Relaxed structures from a DFT study of Ba on Si's site in GeSi (F-43m)

They can include metastable forms and reference structures, such as a clean host or a free molecule. Learned potentials proposed many of the starting structures, and made any amorphous part.

A periodic cell (BaGe64Si63, charge -1, atomic moments summing to 0.5 μB), relaxed in r2SCAN:
128
Lattice="-11.0936 0 11.0936 0 11.0936 11.0936 -11.0936 11.0936 0" pbc="T T T"
Ge -8.324 8.325 0.002
Ge -5.546 2.767 2.777
Ge -2.846 5.615 2.77
Ge -11.091 8.324 2.769
Ge -5.576 8.335 2.774
Ge -0.689 3.398 3.463
Si -9.658 9.711 4.116
Si -4.15 4.145 4.162
Si -6.929 6.92 4.163
Si -12.507 12.379 4.186
Ge -8.316 2.768 5.547
Ge -5.545 5.526 5.546
Ge -8.319 8.335 5.517
Ge -2.777 8.323 5.548
Ge -11.061 11.042 5.543
Ge -8.299 13.828 5.537
Ge -13.873 13.821 5.551
Ge -11.089 16.708 5.619
Si -6.929 4.145 6.941
Si -4.16 6.92 6.932
Si -9.714 6.977 6.883
Si -12.482 9.694 6.934
Si -6.929 9.702 6.922
Si -15.254 12.461 6.932
Si -9.714 12.47 6.928
Si -12.484 15.239 6.922
Ge -8.322 5.613 8.248
Ge -11.096 8.315 8.317
Ge -5.545 8.323 8.316
Ge -13.873 11.082 8.314
Ge -8.319 11.088 8.313
Ge -16.636 13.821 8.314
Ge -11.1 13.86 8.316
Ge -5.546 13.866 8.32
Ge -13.87 16.617 8.317
Ge -8.322 16.641 8.322
Ge -11.097 19.43 8.348
Si -9.719 4.231 9.601
Si -12.49 6.926 9.697
Si -6.927 6.933 9.7
Si -15.253 9.695 9.703
Si -9.708 9.703 9.701
Si -4.15 9.704 9.7
Si -18 12.377 9.678
Si -12.485 12.469 9.701
Si -6.933 12.474 9.703
Si -15.264 15.238 9.702
Si -9.712 15.247 9.702
Si -12.487 18.015 9.7
Ge -7.642 3.386 10.416
Ge -11.098 5.555 11.091
Ge -13.871 8.315 11.09
Ge -8.314 8.322 11.087
Ge -16.643 11.042 11.127
Ge -11.095 11.089 11.093
Ge -5.541 11.09 11.089
Ge -2.763 13.828 11.074
Ge -13.87 13.86 11.087
Ge -8.32 13.864 11.09
Ge -11.095 16.637 11.091
Ge -5.55 16.639 11.094
Ge -16.57 16.706 11.097
Ge -13.84 19.43 11.09
Ge -22.094 11.134 11.185
Si -12.437 20.804 12.43
Si -12.587 4.232 12.47
Si -9.708 6.944 12.479
Si -15.304 6.979 12.472
Si -18.07 9.711 12.529
Si -12.485 9.702 12.478
Si -6.928 9.704 12.48
Si -15.257 12.471 12.472
Si -9.707 12.478 12.479
Si -4.157 12.471 12.486
Ba -20.807 13.585 12.484
Si -12.484 15.247 12.475
Si -6.932 15.245 12.482
Si -17.921 15.323 12.495
Si -9.707 18.022 12.479
Si -15.204 18.072 12.485
Ge -19.503 11.134 13.776
Ge -13.864 22.138 13.833
Ge -8.318 5.556 13.871
Ge -11.101 8.322 13.874
Ge -13.874 11.088 13.868
Ge -8.321 11.089 13.867
Ge -16.649 13.826 13.889
Ge -11.098 13.864 13.868
Ge -13.865 16.64 13.865
Ge -8.321 16.635 13.866
Ge -16.638 19.409 13.868
Si -18.058 12.393 15.222
Si -15.255 15.241 15.244
Si -12.473 18.02 15.245
Si -12.486 6.932 15.26
Si -15.265 9.703 15.257
Si -9.707 9.704 15.259
Si -12.483 12.473 15.254
Si -6.93 12.47 15.255
Si -9.704 15.246 15.254
Si -18.017 18.021 15.263
Si -15.255 20.79 15.253
Si -20.788 15.324 15.36
Ge -16.635 11.104 16.646
Ge -11.099 11.089 16.647
Ge -13.867 13.866 16.641
Ge -16.639 16.62 16.643
Ge -11.094 16.639 16.637
Ge -19.412 19.41 16.643
Ge -13.866 19.4 16.637
Ge -16.637 22.177 16.642
Si -12.487 9.703 18.038
Si -15.254 12.478 18.026
Si -9.701 12.472 18.028
Si -18.037 15.241 18.026
Si -12.47 15.24 18.029
Si -15.254 18.015 18.027
Si -18.025 20.79 18.024
Si -20.794 18.073 18.077
Ge -13.873 11.108 19.408
Ge -11.114 13.826 19.424
Ge -13.87 16.62 19.411
Ge -16.645 19.399 19.415
Ge -19.449 22.137 19.414
Si -12.447 12.393 20.833
Si -15.252 15.24 20.811
Si -18.035 18.02 20.808
Si -20.85 20.804 20.842

A periodic cell (BaGe27Si26, charge -2), relaxed in r2SCAN:
54
Lattice="-8.3202 0 8.3202 0 8.3202 8.3202 -8.3202 8.3202 0" pbc="T T T"
Ge -2.721 2.733 0.027
Ge -8.145 8.333 0.209
Ge -5.724 8.329 2.609
Ge -5.537 2.748 2.796
Ge -2.89 5.666 2.794
Ge -0.882 3.711 3.696
Si -6.881 6.902 4.118
Si -9.644 9.661 4.099
Si -4.169 4.164 4.188
Ge -5.576 5.534 5.548
Ge -8.281 8.262 5.509
Ge -11.043 11.041 5.498
Ge -5.552 11.059 5.51
Ge -2.797 8.38 5.583
Ge -0.008 5.669 5.678
Si -12.35 9.614 6.809
Si -6.84 4.088 6.929
Si -9.66 6.876 6.909
Si -4.147 6.909 6.934
Si -6.943 9.689 6.917
Si -9.728 12.486 6.94
Ge -13.621 11.005 8.116
Ge -8.27 5.492 8.306
Ge -11.07 8.238 8.301
Ge -5.532 8.309 8.314
Ge -8.334 11.072 8.314
Ge -5.53 13.822 8.315
Ge -11.07 13.862 8.36
Si -12.442 12.423 9.637
Si -9.823 4.311 9.712
Si -6.919 6.92 9.709
Si -12.558 6.982 9.705
Si -9.713 9.664 9.694
Si -4.136 9.685 9.73
Si -6.931 12.449 9.713
Si -9.648 15.224 9.677
Ba -15.629 10.738 10.116
Ge -8.318 8.296 11.108
Ge -11.125 11.018 11.094
Ge -13.823 13.825 11.057
Ge -8.327 13.812 11.119
Ge -11.046 16.578 11.066
Si -12.564 9.586 12.41
Si -9.742 6.979 12.528
Si -6.909 9.662 12.504
Si -9.687 12.375 12.485
Si -12.435 15.202 12.454
Si -15.228 12.651 12.609
Ge -8.3 11.014 13.925
Ge -11.065 13.792 13.857
Ge -13.837 16.558 13.863
Si -12.463 12.424 15.257
Si -9.623 9.582 15.359
Si -15.242 15.311 15.35

A periodic cell (BaGe27Si26), relaxed in r2SCAN:
54
Lattice="-8.3202 0 8.3202 0 8.3202 8.3202 -8.3202 8.3202 0" pbc="T T T"
Ge -2.798 2.766 0.043
Ge -5.568 5.547 0.046
Ge -2.822 5.54 2.722
Ge -5.75 8.419 2.747
Ge -5.555 2.757 2.801
Ge -8.284 5.503 2.876
Ge -11.106 8.347 2.873
Si -4.167 4.169 4.162
Si -6.922 6.979 4.201
Si -9.64 9.745 4.158
Ge -2.725 2.778 5.498
Ge -5.561 5.559 5.535
Ge -2.877 8.323 5.451
Ge -5.572 11.083 5.543
Ge -8.319 2.734 5.603
Ge -11.111 5.529 5.62
Ge -13.896 8.314 5.596
Ge -8.351 8.304 5.59
Si -6.948 4.228 6.942
Si -4.181 6.948 6.932
Si -12.397 9.732 6.909
Si -6.947 9.703 6.949
Si -9.674 12.473 6.909
Si -9.727 6.931 6.998
Ge -0.761 7.545 7.713
Ge -5.056 3.281 8.069
Ge -2.661 5.645 8.285
Ge -5.566 8.312 8.342
Ge -8.333 11.081 8.34
Ge -8.359 5.52 8.396
Ge -11.133 8.301 8.395
Ba -15.288 9.481 8.515
Si -6.938 6.925 9.732
Si -9.715 9.705 9.737
Si -4.17 9.681 9.741
Si -6.95 12.465 9.739
Si -9.697 4.095 9.795
Si -12.581 6.992 9.808
Si -12.354 12.591 9.835
Si -9.662 15.275 9.908
Ge -16.559 10.885 10.946
Ge -8.345 8.29 11.121
Ge -13.881 13.871 11.141
Ge -11.081 11.06 11.158
Si -15.281 12.337 12.348
Si -12.59 9.683 12.425
Si -9.76 6.9 12.465
Si -6.949 9.688 12.498
Si -12.486 15.249 12.549
Si -9.709 12.469 12.559
Ge -8.322 5.404 13.696
Si -15.316 15.05 15.133
Si -9.866 9.68 15.197
Si -12.524 12.459 15.288

A periodic cell (BaGe27Si26), relaxed in r2SCAN:
54
Lattice="-8.3202 0 8.3202 0 8.3202 8.3202 -8.3202 8.3202 0" pbc="T T T"
Ge -0.322 2.82 2.954
Ge -4.86 7.641 3.464
Si -4.263 4.26 4.116
Si -7.052 7.036 4.128
Si -9.892 9.711 4.242
Ge -5.663 5.652 5.497
Ge -5.572 11.088 5.527
Ge -2.939 2.885 5.588
Ge -8.417 8.361 5.562
Si -6.993 4.179 6.889
Si -9.717 6.889 6.923
Si -4.182 6.976 6.891
Si -12.509 9.552 6.885
Si -6.972 9.719 6.922
Si -9.738 12.533 6.918
Ge -4.989 3.252 7.683
Ge -8.342 5.498 8.343
Ge -2.689 5.711 8.306
Ge -11.065 8.294 8.309
Ge -5.572 8.327 8.299
Ge -8.345 11.134 8.291
Ge -2.779 11.059 8.3
Ge -16.439 8.437 8.474
Si -12.517 6.94 9.623
Si -12.352 12.591 9.649
Si -9.756 4.148 9.695
Si -6.958 6.932 9.674
Si -9.693 9.717 9.679
Si -4.199 9.722 9.694
Si -6.961 12.519 9.688
Si -9.641 15.388 9.679
Ba -14.425 10.105 10.086
Ge -5.602 5.495 11.035
Ge -11.136 5.585 11.041
Ge -8.335 8.304 11.079
Ge -2.832 8.312 11.077
Ge -11.053 11.117 11.076
Ge -5.586 11.112 11.071
Ge -8.357 13.909 11.065
Si -12.524 15.201 12.436
Si -9.744 6.946 12.463
Si -6.955 9.713 12.456
Si -15.328 12.459 12.463
Si -9.686 12.505 12.477
Si -12.351 9.739 12.582
Ge -8.341 5.565 13.839
Ge -5.63 8.24 13.811
Ge -8.343 11.056 13.872
Ge -11.126 13.843 13.851
Ge -10.998 8.357 13.955
Si -12.5 12.457 15.245
Si -15.348 15.27 15.27
Si -9.599 9.666 15.365
Ge -13.904 13.867 16.579

A periodic cell (BaGe27Si26, charge -1, atomic moments summing to 0.5 μB), relaxed in r2SCAN:
54
Lattice="-8.3202 0 8.3202 0 8.3202 8.3202 -8.3202 8.3202 0" pbc="T T T"
Ge -0.63 3.423 3.275
Ge -4.801 7.597 3.43
Si -4.152 4.239 4.045
Si -6.955 6.872 4.143
Si -9.761 9.676 4.121
Ge -2.806 2.808 5.447
Ge -5.561 5.511 5.515
Ge -8.309 8.322 5.486
Si -12.493 9.761 6.814
Si -9.719 12.512 6.849
Si -6.877 4.101 6.896
Si -9.7 6.935 6.855
Si -4.138 6.923 6.863
Si -6.93 9.719 6.893
Ge -8.261 5.534 8.204
Ge -11.088 8.367 8.174
Ge -13.91 10.952 8.236
Ge -8.33 11.127 8.248
Ge -2.783 5.525 8.284
Ge -5.523 8.309 8.255
Ge -16.469 8.395 8.451
Si -9.708 4.213 9.536
Si -12.504 7.036 9.545
Si -6.933 6.939 9.635
Si -9.709 9.715 9.624
Si -4.15 9.721 9.646
Si -12.522 12.416 9.565
Si -6.927 12.507 9.639
Si -9.679 15.263 9.57
Ba -15.079 9.85 10.754
Ge -11.115 5.631 10.926
Ge -5.53 5.522 10.984
Ge -8.312 8.334 11.021
Ge -2.766 8.279 10.983
Ge -11.1 11.1 11.021
Ge -5.538 11.113 11.027
Ge -8.347 13.866 11.022
Si -9.713 6.962 12.402
Si -6.922 9.719 12.412
Si -9.687 12.453 12.418
Si -12.48 15.244 12.395
Si -12.339 9.726 12.548
Si -15.226 12.607 12.518
Ge -5.54 8.313 13.793
Ge -13.843 11.113 13.848
Ge -8.306 11.071 13.835
Ge -11.08 13.856 13.783
Ge -8.308 5.659 13.874
Ge -10.982 8.336 13.91
Si -12.452 12.506 15.22
Si -9.57 9.652 15.304
Si -15.274 15.355 15.251
Ge -11.055 11.053 16.561
Ge -13.874 13.899 16.557

A periodic cell (BaGe27Si26, charge -1, atomic moments summing to 0.5 μB), relaxed in r2SCAN:
54
Lattice="-8.3202 0 8.3202 0 8.3202 8.3202 -8.3202 8.3202 0" pbc="T T T"
Ge -2.765 2.779 0.104
Ge -5.554 5.563 0.098
Ge -5.548 2.781 2.837
Ge -2.786 5.557 2.784
Ge -5.684 8.389 2.84
Ge -8.329 5.512 2.881
Ge -11.128 8.307 2.876
Si -9.593 9.706 4.093
Si -4.146 4.19 4.199
Si -6.952 6.981 4.205
Ge -10.946 11.085 5.439
Ge -5.561 5.628 5.532
Ge -11.116 5.522 5.645
Ge -13.905 8.306 5.619
Ge -8.355 8.306 5.612
Ge -2.773 8.339 5.588
Ge -5.563 11.082 5.601
Ge -8.315 13.812 5.56
Ge -8.31 2.745 5.653
Si -12.315 9.706 6.812
Si -6.942 4.272 6.935
Si -9.729 6.927 7.023
Si -4.155 6.963 6.984
Si -6.954 9.702 6.989
Si -9.714 12.491 6.972
Ge -4.682 3.613 7.56
Ge -0.329 7.979 8.257
Ge -8.345 5.526 8.421
Ge -11.134 8.31 8.406
Ge -5.554 8.323 8.376
Ge -8.338 11.095 8.368
Ge -11.155 13.817 8.387
Ba -14.791 9.87 8.67
Si -6.931 6.931 9.77
Si -9.725 9.714 9.761
Si -4.169 9.698 9.779
Si -12.537 12.44 9.848
Si -6.957 12.48 9.773
Si -9.665 4.117 9.851
Si -12.55 6.991 9.859
Si -9.823 15.145 9.852
Ge -16.486 10.936 10.994
Ge -8.337 8.313 11.146
Ge -11.125 11.043 11.189
Ge -13.927 13.832 11.197
Si -9.717 6.923 12.536
Si -12.537 9.645 12.54
Si -6.943 9.709 12.534
Si -15.322 12.397 12.495
Si -9.727 12.449 12.579
Si -12.514 15.227 12.572
Si -9.749 9.679 15.338
Si -12.51 12.461 15.349
Si -15.315 15.181 15.296

A periodic cell (BaGe27Si26), relaxed in HSE06:
54
Lattice="-8.3202 0 8.3202 0 8.3202 8.3202 -8.3202 8.3202 0" pbc="T T T"
Ge -2.837 5.597 2.78
Ge -0.558 3.099 3.331
Si -6.929 6.962 4.067
Si -4.174 4.157 4.152
Si -9.783 9.534 4.237
Ge -5.548 5.629 5.453
Ge -5.54 10.995 5.523
Ge -8.291 8.23 5.582
Ge -11.125 11.089 5.583
Ge -8.327 13.925 5.619
Si -6.913 4.208 6.787
Si -9.7 6.838 6.941
Si -4.141 6.934 6.911
Si -12.447 9.501 6.909
Si -6.945 9.673 6.944
Si -9.697 12.479 6.95
Ge -4.903 3.204 7.672
Ge -8.291 5.47 8.344
Ge -5.539 8.28 8.313
Ge -2.75 10.997 8.312
Ge -8.32 11.065 8.322
Ge -5.533 13.805 8.306
Ge -10.997 13.956 8.319
Ge -11.057 8.21 8.366
Ge -16.441 8.375 8.513
Si -9.824 4.186 9.721
Si -12.562 6.932 9.728
Si -6.932 6.911 9.705
Si -9.697 9.67 9.697
Si -4.17 9.674 9.717
Ba -15.201 10.947 9.671
Si -12.335 12.533 9.68
Si -6.934 12.456 9.708
Si -9.614 15.288 9.702
Ge -14.054 8.363 10.892
Ge -8.323 8.278 11.099
Ge -11.116 11 11.096
Ge -5.547 11.065 11.093
Ge -13.894 13.789 11.065
Ge -8.334 13.813 11.105
Ge -11.13 16.551 11.066
Si -12.562 9.558 12.393
Si -9.724 6.93 12.497
Si -6.92 9.669 12.472
Si -9.707 12.404 12.479
Si -12.489 15.156 12.473
Si -15.277 12.509 12.605
Ge -13.907 16.533 13.837
Ge -11.094 8.349 13.862
Ge -8.324 10.998 13.886
Ge -11.094 13.776 13.867
Si -9.624 9.56 15.333
Si -12.48 12.398 15.25
Si -15.273 15.26 15.341

A periodic cell (BaGe27Si26, charge -1, net moment 1 μB), relaxed in HSE06:
54
Lattice="-8.3202 0 8.3202 0 8.3202 8.3202 -8.3202 8.3202 0" pbc="T T T"
Ge -2.854 5.581 2.774
Ge -0.678 3.327 3.466
Si -6.902 6.938 4.072
Si -9.694 9.536 4.14
Si -4.14 4.116 4.177
Ge -5.543 5.58 5.46
Ge -8.283 8.221 5.549
Ge -11.096 10.973 5.54
Ge -5.535 10.999 5.518
Ge -8.322 13.902 5.633
Si -6.938 4.206 6.817
Si -9.709 6.867 6.927
Si -4.144 6.906 6.914
Si -12.495 9.536 6.944
Si -6.947 9.667 6.929
Si -9.733 12.435 6.903
Ge -4.854 3.327 7.635
Ge -8.31 5.5 8.325
Ge -5.535 8.282 8.305
Ge -2.74 10.997 8.312
Ge -8.332 11.063 8.304
Ge -5.539 13.808 8.312
Ge -11.005 13.903 8.313
Ge -11.086 8.22 8.355
Ge -16.438 8.372 8.521
Si -9.815 4.206 9.699
Si -12.562 6.936 9.736
Si -6.932 6.917 9.705
Si -9.707 9.668 9.69
Si -4.156 9.662 9.72
Ba -15.246 10.948 9.711
Si -6.933 12.434 9.703
Si -12.364 12.536 9.715
Si -9.618 15.259 9.671
Ge -14.059 8.364 10.894
Ge -8.331 8.282 11.102
Ge -11.119 11 11.101
Ge -5.536 11.058 11.101
Ge -13.871 13.826 11.087
Ge -8.324 13.808 11.097
Ge -11.096 16.534 11.053
Si -12.554 9.548 12.4
Si -9.72 6.906 12.494
Si -6.916 9.662 12.48
Si -9.699 12.4 12.477
Si -12.471 15.184 12.485
Si -15.241 12.535 12.597
Ge -11.092 8.322 13.864
Ge -8.325 10.995 13.895
Ge -11.09 13.776 13.867
Ge -13.902 16.534 13.862
Si -9.627 9.546 15.331
Si -12.48 12.399 15.257
Si -15.284 15.261 15.34

A periodic cell (BaGe27Si26, charge -2), relaxed in HSE06:
54
Lattice="-8.3202 0 8.3202 0 8.3202 8.3202 -8.3202 8.3202 0" pbc="T T T"
Ge -2.856 5.553 2.772
Ge -0.75 3.453 3.552
Si -6.89 6.93 4.079
Si -9.663 9.552 4.098
Si -4.122 4.087 4.194
Ge -5.546 5.551 5.458
Ge -8.289 8.222 5.526
Ge -2.771 8.307 5.546
Ge -11.105 10.883 5.532
Ge -5.534 11.005 5.514
Ge -8.32 13.873 5.636
Si -6.947 4.202 6.841
Si -9.715 6.886 6.922
Si -4.144 6.888 6.915
Si -6.954 9.664 6.917
Si -9.767 12.406 6.868
Si -12.539 9.551 6.974
Ge -4.767 3.453 7.563
Ge -8.325 5.517 8.311
Ge -11.111 8.222 8.348
Ge -5.533 8.284 8.297
Ge -2.733 10.998 8.314
Ge -8.346 11.064 8.29
Ge -5.543 13.808 8.316
Ge -11.003 13.874 8.315
Ge -16.433 8.373 8.524
Si -9.793 4.203 9.688
Si -12.557 6.93 9.748
Si -6.932 6.918 9.704
Si -9.719 9.664 9.684
Si -4.148 9.655 9.722
Ba -15.241 10.952 9.716
Si -6.937 12.422 9.699
Si -12.385 12.542 9.738
Si -9.622 15.253 9.657
Ge -14.056 8.363 10.899
Ge -8.338 8.283 11.104
Ge -11.123 11.007 11.102
Ge -5.532 11.054 11.104
Ge -8.321 13.808 11.093
Ge -13.852 13.856 11.107
Ge -11.074 16.528 11.054
Si -12.547 9.546 12.409
Si -9.719 6.888 12.494
Si -6.914 9.654 12.488
Si -9.694 12.397 12.477
Si -12.46 15.203 12.496
Si -15.219 12.542 12.575
Ge -8.322 10.997 13.903
Ge -11.087 13.777 13.87
Ge -13.902 16.528 13.882
Si -9.63 9.54 15.327
Si -12.479 12.397 15.262
Si -15.297 15.254 15.334

A periodic cell (BaGe27Si26), relaxed in DD-RSH-CAM:
54
Lattice="-8.3202 0 8.3202 0 8.3202 8.3202 -8.3202 8.3202 0" pbc="T T T"
Ge -2.837 5.597 2.779
Ge -0.565 3.104 3.339
Si -6.929 6.964 4.062
Si -4.171 4.156 4.154
Si -9.785 9.525 4.239
Ge -5.548 5.629 5.452
Ge -5.538 10.991 5.519
Ge -8.287 8.227 5.584
Ge -11.126 11.081 5.583
Ge -8.326 13.925 5.619
Si -6.917 4.208 6.789
Si -9.7 6.838 6.941
Si -4.139 6.935 6.909
Si -12.448 9.495 6.911
Si -6.943 9.674 6.944
Si -9.699 12.478 6.948
Ge -4.895 3.213 7.664
Ge -8.291 5.472 8.344
Ge -5.538 8.279 8.312
Ge -2.746 10.993 8.309
Ge -8.321 11.066 8.322
Ge -5.532 13.803 8.305
Ge -10.996 13.957 8.319
Ge -11.055 8.207 8.37
Ge -16.426 8.382 8.527
Si -9.821 4.186 9.717
Si -12.566 6.933 9.729
Si -6.932 6.912 9.705
Si -9.697 9.671 9.699
Si -4.17 9.675 9.715
Ba -15.2 10.971 9.671
Si -12.337 12.535 9.683
Si -6.934 12.457 9.708
Si -9.609 15.291 9.702
Ge -14.069 8.37 10.876
Ge -8.324 8.277 11.1
Ge -11.121 10.996 11.098
Ge -5.547 11.066 11.094
Ge -13.894 13.79 11.065
Ge -8.335 13.811 11.107
Ge -11.132 16.548 11.063
Si -12.57 9.55 12.385
Si -9.726 6.932 12.499
Si -6.921 9.67 12.472
Si -9.709 12.4 12.48
Si -12.49 15.156 12.473
Si -15.273 12.509 12.602
Ge -13.91 16.531 13.835
Ge -11.094 8.355 13.862
Ge -8.326 10.994 13.89
Ge -11.094 13.774 13.867
Si -12.479 12.395 15.249
Si -9.616 9.551 15.341
Si -15.274 15.262 15.345

A periodic cell (BaGe27Si26, charge -1, net moment 1 μB), relaxed in DD-RSH-CAM:
54
Lattice="-8.3202 0 8.3202 0 8.3202 8.3202 -8.3202 8.3202 0" pbc="T T T"
Ge -2.853 5.579 2.774
Ge -0.684 3.331 3.472
Si -6.9 6.94 4.068
Si -9.692 9.53 4.137
Si -4.137 4.115 4.179
Ge -5.543 5.579 5.46
Ge -8.279 8.219 5.55
Ge -11.097 10.966 5.54
Ge -5.533 10.994 5.514
Ge -8.323 13.901 5.633
Si -6.942 4.204 6.819
Si -9.71 6.869 6.927
Si -4.142 6.908 6.912
Si -12.499 9.529 6.946
Si -6.947 9.669 6.93
Si -9.737 12.434 6.899
Ge -4.848 3.332 7.629
Ge -8.31 5.502 8.326
Ge -5.533 8.281 8.303
Ge -2.737 10.992 8.31
Ge -8.333 11.066 8.303
Ge -5.538 13.807 8.311
Ge -11.005 13.902 8.312
Ge -11.085 8.218 8.359
Ge -16.423 8.38 8.537
Si -9.813 4.205 9.695
Si -12.566 6.938 9.738
Si -6.932 6.92 9.705
Si -9.706 9.669 9.69
Si -4.157 9.664 9.719
Ba -15.245 10.973 9.711
Si -6.933 12.436 9.703
Si -12.366 12.536 9.72
Si -9.613 15.261 9.669
Ge -14.074 8.372 10.879
Ge -11.097 16.531 11.049
Ge -8.333 8.282 11.104
Ge -11.123 10.996 11.102
Ge -5.535 11.06 11.101
Ge -13.871 13.829 11.087
Ge -8.326 13.807 11.098
Si -12.562 9.54 12.392
Si -9.722 6.908 12.496
Si -6.916 9.663 12.479
Si -9.7 12.396 12.478
Si -12.471 15.185 12.486
Si -15.237 12.535 12.595
Ge -11.093 8.328 13.864
Ge -8.327 10.99 13.898
Ge -11.09 13.774 13.867
Ge -13.907 16.531 13.861
Si -9.619 9.537 15.338
Si -12.479 12.396 15.257
Si -15.286 15.263 15.344

A periodic cell (BaGe27Si26, charge -2), relaxed in DD-RSH-CAM:
54
Lattice="-8.3202 0 8.3202 0 8.3202 8.3202 -8.3202 8.3202 0" pbc="T T T"
Ge -2.854 5.55 2.772
Ge -0.752 3.455 3.555
Si -6.887 6.932 4.076
Si -9.658 9.548 4.092
Si -4.119 4.086 4.197
Ge -5.545 5.549 5.459
Ge -8.286 8.22 5.526
Ge -2.771 8.313 5.546
Ge -11.106 10.878 5.532
Ge -5.532 10.999 5.511
Ge -8.321 13.871 5.636
Si -6.951 4.199 6.843
Si -9.716 6.888 6.922
Si -4.142 6.889 6.913
Si -6.954 9.666 6.919
Si -9.771 12.405 6.864
Si -12.546 9.547 6.979
Ge -4.764 3.455 7.561
Ge -8.323 5.519 8.312
Ge -5.531 8.284 8.295
Ge -2.73 10.992 8.312
Ge -8.348 11.068 8.289
Ge -5.542 13.808 8.315
Ge -11.004 13.871 8.314
Ge -11.111 8.22 8.352
Ge -16.417 8.383 8.54
Si -9.79 4.2 9.684
Si -6.933 6.923 9.704
Si -9.717 9.666 9.683
Si -4.15 9.656 9.722
Ba -15.24 10.977 9.717
Si -6.937 12.424 9.699
Si -12.387 12.541 9.742
Si -9.617 15.256 9.653
Si -12.56 6.931 9.752
Ge -14.071 8.371 10.884
Ge -11.075 16.526 11.049
Ge -8.341 8.284 11.106
Ge -11.126 11.001 11.104
Ge -5.532 11.058 11.105
Ge -8.322 13.808 11.094
Ge -13.853 13.86 11.106
Si -12.554 9.538 12.401
Si -9.721 6.889 12.497
Si -6.913 9.656 12.486
Si -9.694 12.394 12.478
Si -12.458 15.204 12.497
Si -15.215 12.542 12.573
Ge -8.324 10.99 13.906
Ge -11.086 13.775 13.87
Ge -13.907 16.526 13.882
Si -9.622 9.53 15.335
Si -12.479 12.394 15.262
Si -15.301 15.256 15.338
